Computed properties of MgScIrPt (P4mm)

The starting structure is a calculated one from the Open Quantum Materials Database.

Method
Structure relaxed by r2SCAN in our DFT code. Relaxed separately: PBEsol (our DFT code).

Computing times, on virtual CPUs of a shared AMD EPYC server
Method | k-points | One run
r2SCAN (our DFT code) | 11×11×6 | 40 s on 1 CPU
PBEsol (our DFT code) | 11×11×6 | 23 s on 1 CPU
TM (VASP) | 11×11×6 | not given
rSCAN (GPAW) | 11×11×6 | not given
HSE06 (our DFT code) | 9×9×5 | 61 s on 2 CPUs
RPA@r2SCAN (VASP) | n/a | not given
One run is the wall time to compute the 4-atom cell from scratch, at fixed geometry with those k-points, plus any analysis of its bands, orbitals and charges, which differs between methods. The RPA's time for a cell covers about twenty starts of its program, on the primitive cell and several k-meshes, which count as one run.

The plasma energy is the unscreened one, from the bands' slopes on the Fermi surface, which was sampled on a fine grid of its own, and not on the k-mesh. It is not the plasmon's energy, which is shifted by transitions between bands. Among metals that have been measured, Drude fits to optical data mostly come within 10% of such values for simple and noble metals. They are up to about 40% lower for transition metals and their compounds, and lower still for strongly correlated ones. The mean over directions is a root mean square. Spin-orbit coupling can matter with Ir and Pt: in tests on metals with 5d elements, it lowered the plasma energy by 5% typically and 17% at most. The resistivity is only the part that phonons cause in a perfect, ordered crystal, by the Boltzmann equation with harmonic phonons and no thermal expansion. In tests, half of 74 compounds measured 1.1 to 2 times r2SCAN's value, or 1.2 to 2.1 times PBEsol's, in part from their defects. A quarter measured more, carbides often several times as much, and a few about a third less than was computed. Spin-orbit coupling is left out, and can matter with Ir or Pt: in tests with Ta, W, Re, Ir and Pt, leaving it out put the resistivity 4 to 36% low. The mean over directions is the inverse of the mean conductivity, and is near a polycrystal's value.

Properties
Property | Method and value
Formation energy (eV/atom) | r2SCAN gives −0.989, PBEsol gives −0.875
Volume per atom (Å³) | r2SCAN gives 16.07, PBEsol gives 15.82
Resistivity from phonons at 300 K (mean over directions), in μΩ cm | r2SCAN gives 10.8, PBEsol gives 11.6
Drude plasma energy (mean over directions), in eV | r2SCAN gives 3.39, PBEsol gives 3.33

It has no band gap in r2SCAN. It has none in HSE06 either. Local-orbital optB88-vdW in the program CP2K has no result, as it failed a test of convergence.

Stability
At 0 K, r2SCAN finds no imaginary vibration in a supercell of 128 atoms. The RPA's numerical error is about 5 meV per atom in a crystal with a clear gap and 15 in one without, or at times three times that, so it doesn't resolve smaller differences. In RPA@r2SCAN (VASP), at the r2SCAN geometry, this crystal's formation energy from the elements is −0.937 eV/atom.

Structure
data_MgScIrPt
_symmetry_space_group_name_H-M 'P4mm'
_symmetry_Int_Tables_number 99
_cell_length_a 3.237
_cell_length_b 3.237
_cell_length_c 6.136
_cell_angle_alpha 90
_cell_angle_beta 90
_cell_angle_gamma 90
loop_
_atom_site_label
_atom_site_fract_x
_atom_site_fract_y
_atom_site_fract_z
Mg1 0 0 0.4906
Sc1 0 0 0.0002
Ir1 0.5 0.5 0.2468
Pt1 0.5 0.5 0.7382